Relaxed structures: Zr6AuAg

One point defect at a time was put into Zr6AuAg: Zr vacancy (next to 12 Zr); Au vacancy. The perfect cell has 32 atoms. Its lattice was held, and the atoms relaxed.

Zr6AuAg (I4/mmm), relaxed in PBEsol:
{"group": "I4/mmm", "cell": {"a": 4.495, "c": 16.467}, "sites": [["Ag", "2a", 0, 0, 0], ["Au", "2b", 0, 0, 0.5], ["Zr", "4e", 0, 0, 0.2491], ["Zr", "8g", 0, 0.5, 0.118]]}

A neutral Zr vacancy (next to 12 Zr) in Zr6AuAg (I4/mmm), 32-atom cell, relaxed in r2SCAN:
31
Lattice="-2.2717 -2.2717 8.3594 9.0869 0 0 0 9.0869 0" pbc="T T T"
Ag 0 0 0.018
Ag 4.543 -0.002 0.015
Ag -0.002 4.543 0.015
Ag 4.545 4.545 0.039
Zr 2.291 0.003 1.965
Zr 6.797 -0.011 1.968
Zr 0.003 2.291 1.965
Zr 4.543 2.284 1.996
Zr 2.284 4.543 1.996
Zr 6.801 4.551 2.003
Zr -0.011 6.797 1.968
Zr 4.551 6.801 2.003
Zr 0.002 0.002 4.155
Zr 4.542 0.001 4.155
Zr 2.282 2.282 4.195
Zr 6.802 2.282 4.198
Zr 0.001 4.542 4.155
Zr 2.282 6.802 4.198
Zr 6.807 6.807 4.212
Zr 2.292 0.001 6.391
Zr 6.795 0 6.389
Zr 0.001 2.292 6.391
Zr 4.545 2.268 6.376
Zr 2.268 4.545 6.376
Zr 6.819 4.542 6.375
Zr 0 6.795 6.389
Zr 4.542 6.819 6.375
Au -0.002 -0.002 8.327
Au 4.545 4.545 8.272
Au 4.546 -0.001 8.354
Au -0.001 4.546 8.354

A neutral Zr vacancy (next to 12 Zr) in Zr6AuAg (I4/mmm), 32-atom cell, relaxed in PBEsol:
31
Lattice="-2.2477 -2.2477 8.2336 8.9906 0 0 0 8.9906 0" pbc="T T T"
Au 6.741 2.252 0.003
Ag 4.501 4.501 0.024
Ag 8.983 4.5 0.01
Au 2.252 6.741 0.003
Ag 4.5 8.983 0.01
Ag 8.986 8.986 0.007
Zr 2.265 0.004 1.94
Zr 6.728 -0.007 1.942
Zr 0.004 2.265 1.94
Zr -0.007 6.728 1.942
Zr 4.493 2.265 1.977
Zr 2.265 4.493 1.977
Zr 6.724 4.5 1.984
Zr 4.5 6.724 1.984
Zr 0.002 0.002 4.098
Zr 4.494 0 4.094
Zr 2.267 2.267 4.133
Zr 6.723 2.265 4.13
Zr 0 4.494 4.094
Zr 2.265 6.723 4.13
Zr 6.725 6.725 4.141
Zr 2.267 -0.002 6.292
Zr 6.723 0 6.289
Zr -0.002 2.267 6.292
Zr 4.498 2.251 6.264
Zr 2.251 4.498 6.264
Zr 6.739 4.494 6.263
Zr 0 6.723 6.289
Zr 4.494 6.739 6.263
Au 0.003 0.003 8.213
Au 4.492 4.492 8.176

A neutral Au vacancy in Zr6AuAg (I4/mmm), 32-atom cell, relaxed in r2SCAN:
{"group": "C2/m", "cell": {"a": 12.851, "b": 12.851, "c": 8.956, "beta": 111.02}, "sites": [["Ag", "4g", 0, 0.2543, 0], ["Ag", "4i", 0.2456, 0.5, 0.9993], ["Au", "2b", 0, 0.5, 0], ["Au", "4e", 0.25, 0.25, 0], ["Zr", "4i", 0.1239, 0, 0.4992], ["Zr", "4i", 0.1266, 0.5, 0.5025], ["Zr", "8j", 0.0656, 0.1233, 0.7691], ["Zr", "8j", 0.0662, 0.3745, 0.7631], ["Zr", "8j", 0.1247, 0.249, 0.4987], ["Zr", "8j", 0.1811, 0.1234, 0.2316], ["Zr", "8j", 0.1845, 0.3746, 0.236]]}

A neutral Au vacancy in Zr6AuAg (I4/mmm), 32-atom cell, relaxed in PBEsol:
{"group": "C2/m", "cell": {"a": 12.715, "b": 12.715, "c": 8.826, "beta": 111.11}, "sites": [["Ag", "4g", 0, 0.2551, 0], ["Ag", "4i", 0.2447, 0.5, 0.9994], ["Au", "2b", 0, 0.5, 0], ["Au", "4e", 0.25, 0.25, 0], ["Zr", "4i", 0.1236, 0, 0.4998], ["Zr", "4i", 0.1271, 0.5, 0.5025], ["Zr", "8j", 0.0652, 0.123, 0.7697], ["Zr", "8j", 0.0659, 0.3745, 0.7619], ["Zr", "8j", 0.1247, 0.2485, 0.4991], ["Zr", "8j", 0.1808, 0.123, 0.2317], ["Zr", "8j", 0.1847, 0.3745, 0.2368]]}
